Relaxed structures: BaSi

In BaSi, every Si atom was replaced by Ge or Pb. Each began in the structure of BaSi, and the atoms and the lattice relaxed within its symmetry.

BaGe (Cmcm), relaxed in PBEsol (Quantum ESPRESSO):
{"group": "Cmcm", "cell": {"a": 4.995, "b": 11.964, "c": 4.243}, "sites": [["Ba", "4c", 0, 0.1386, 0.75], ["Ge", "4c", 0, 0.4359, 0.75]]}

BaPb (Cmcm), relaxed in PBEsol (Quantum ESPRESSO):
{"group": "Cmcm", "cell": {"a": 5.296, "b": 12.632, "c": 4.778}, "sites": [["Ba", "4c", 0, 0.1335, 0.75], ["Pb", "4c", 0, 0.4217, 0.75]]}

BaGe (Cmcm), held on the lattice of BaSi, relaxed in PBEsol (Quantum ESPRESSO):
{"group": "Cmcm", "cell": {"a": 4.955, "b": 11.915, "c": 4.082}, "sites": [["Ba", "4c", 0, 0.1413, 0.75], ["Ge", "4c", 0, 0.4354, 0.75]]}

BaGe (Cmcm), held on the lattice of BaSi, relaxed in PBE (GPAW):
{"group": "Cmcm", "cell": {"a": 5.042, "b": 12.185, "c": 4.148}, "sites": [["Ba", "4c", 0, 0.1404, 0.75], ["Ge", "4c", 0, 0.4353, 0.75]]}
